Relaxed structures: PdAu5In2

In PdAu5In2, one In atom in 8 was replaced by Ag or Sn. All runs used one cell of 32 atoms, in which the atoms and the lattice relaxed.

PdAu5In2 (Pbam), relaxed in PBEsol:
{"group": "Pbam", "cell": {"a": 5.821, "b": 11.685, "c": 4.113}, "sites": [["Au", "2c", 0, 0.5, 0], ["Au", "4g", 0.0074, 0.251, 0], ["Au", "4h", 0.2457, 0.6276, 0.5], ["In", "4h", 0.2359, 0.8811, 0.5], ["Pd", "2a", 0, 0, 0]]}

Ag substituting for In in PdAu5In2 (Pbam), 1 in 8, relaxed in r2SCAN:
32
Lattice="-5.8787 0.012 -4.1648 5.8787 -0.012 -4.1648 0.0242 -11.6461 0" pbc="T T T"
In -1.351 -10.291 -6.247
Au 1.504 -10.218 -6.247
Au -1.431 -7.295 -6.247
In 1.566 -7.212 -6.247
In -1.527 -4.409 -6.247
Au 1.46 -4.349 -6.247
Au -1.439 -1.469 -6.247
Ag 1.422 -1.424 -6.247
Au -2.884 -8.752 -4.164
Au 2.995 -8.764 -4.166
Au 0.057 -8.719 -4.181
Pd -2.919 -5.819 -4.173
Pd 2.96 -5.831 -4.156
Au -2.973 -2.889 -4.168
Au -0.019 -2.899 -4.181
Au 2.906 -2.9 -4.161
Au -2.965 -0.011 -4.164
Au 2.913 -0.023 -4.165
Pd 0.002 -11.63 -4.119
Au -5.822 -8.707 -4.148
Au 0.016 -5.811 -4.149
Au 5.86 -2.911 -4.149
In -1.386 -10.271 -2.082
Au 1.51 -10.148 -2.082
Au -1.445 -7.308 -2.082
In 1.569 -7.209 -2.082
In -1.553 -4.413 -2.082
Au 1.469 -4.329 -2.082
Au -1.508 -1.497 -2.082
In 1.385 -1.388 -2.082
Pd 0.002 -11.63 -0.046
Au 0.016 -5.811 -0.016

Ag substituting for In in PdAu5In2 (Pbam), 1 in 8, relaxed in PBEsol:
32
Lattice="-5.8252 0.0171 -4.1132 5.8252 -0.0171 -4.1132 0.0342 -11.5879 0" pbc="T T T"
In -1.341 -10.232 -6.17
Au 1.498 -10.168 -6.17
Au -1.409 -7.258 -6.17
In 1.558 -7.181 -6.17
In -1.513 -4.383 -6.17
Au 1.449 -4.323 -6.17
Au -1.432 -1.459 -6.17
Ag 1.409 -1.42 -6.17
Pd 0.015 -11.577 -4.079
Au -5.759 -8.66 -4.1
Au -2.848 -8.707 -4.11
Au 0.067 -8.677 -4.126
Au 2.978 -8.724 -4.116
Pd -2.887 -5.786 -4.118
Au 0.022 -5.782 -4.103
Pd 2.938 -5.803 -4.108
Au -2.946 -2.869 -4.115
Au -0.019 -2.884 -4.13
Au 2.879 -2.886 -4.111
Au 5.806 -2.901 -4.096
Au -2.938 -0.01 -4.106
Au 2.887 -0.027 -4.12
In -1.362 -10.215 -2.057
Au 1.509 -10.106 -2.057
Au -1.418 -7.267 -2.057
In 1.56 -7.178 -2.057
In -1.527 -4.385 -2.057
Au 1.452 -4.312 -2.057
Au -1.495 -1.483 -2.057
In 1.377 -1.386 -2.057
Pd 0.015 -11.577 -0.034
Au 0.022 -5.782 -0.01

Sn substituting for In in PdAu5In2 (Pbam), 1 in 8, relaxed in r2SCAN:
32
Lattice="-5.8495 0.0029 -4.1181 5.8495 -0.0029 -4.1181 0.0058 -11.9556 0" pbc="T T T"
Au 0.004 -5.985 -8.226
Pd 0.016 -0.009 -8.206
In -1.378 -10.525 -6.177
Au 1.491 -10.382 -6.177
Au -1.434 -7.502 -6.177
In 1.546 -7.395 -6.177
In -1.542 -4.563 -6.177
Au 1.438 -4.465 -6.177
Au -1.52 -1.53 -6.177
Sn 1.371 -1.407 -6.177
Au -2.905 -11.932 -4.124
Au 2.945 -11.935 -4.112
Au -5.813 -8.957 -4.135
Au -2.882 -8.965 -4.122
Au 0.037 -8.96 -4.101
Au 2.968 -8.968 -4.115
Pd -2.921 -5.98 -4.117
Au 0.004 -5.985 -4.128
Pd 2.929 -5.983 -4.119
Au -2.958 -2.997 -4.122
Au -0.045 -3.012 -4.096
Au 2.891 -3 -4.114
Au 5.805 -3.015 -4.14
Pd 0.016 -0.009 -4.148
In -1.372 -10.54 -2.059
Au 1.481 -10.445 -2.059
Au -1.437 -7.484 -2.059
In 1.548 -7.4 -2.059
In -1.539 -4.565 -2.059
Au 1.441 -4.481 -2.059
Au -1.476 -1.499 -2.059
In 1.382 -1.417 -2.059

Sn substituting for In in PdAu5In2 (Pbam), 1 in 8, relaxed in PBEsol:
32
Lattice="-5.8144 -0.0002 -4.0877 5.8144 0.0002 -4.0877 -0.0006 -11.8108 0" pbc="T T T"
Au 0 -5.912 -8.173
Pd 0.014 -0.006 -8.158
In -1.371 -10.397 -6.131
Au 1.485 -10.268 -6.131
Au -1.425 -7.409 -6.131
In 1.534 -7.308 -6.131
In -1.536 -4.505 -6.131
Au 1.422 -4.412 -6.131
Au -1.505 -1.511 -6.131
Sn 1.361 -1.39 -6.131
Au -2.895 -11.795 -4.096
Au 2.92 -11.794 -4.08
Au -2.862 -8.861 -4.091
Au 2.952 -8.861 -4.084
Au -5.774 -8.849 -4.096
Au 0.04 -8.849 -4.079
Pd -2.907 -5.907 -4.087
Au 0 -5.912 -4.09
Pd 2.907 -5.907 -4.088
Au -2.952 -2.953 -4.089
Au -0.053 -2.977 -4.074
Au 2.862 -2.953 -4.086
Au 5.761 -2.977 -4.102
Pd 0.014 -0.006 -4.105
In -1.369 -10.409 -2.044
Au 1.474 -10.307 -2.044
Au -1.429 -7.405 -2.044
In 1.535 -7.312 -2.044
In -1.536 -4.507 -2.044
Au 1.427 -4.414 -2.044
Au -1.474 -1.493 -2.044
In 1.371 -1.404 -2.044
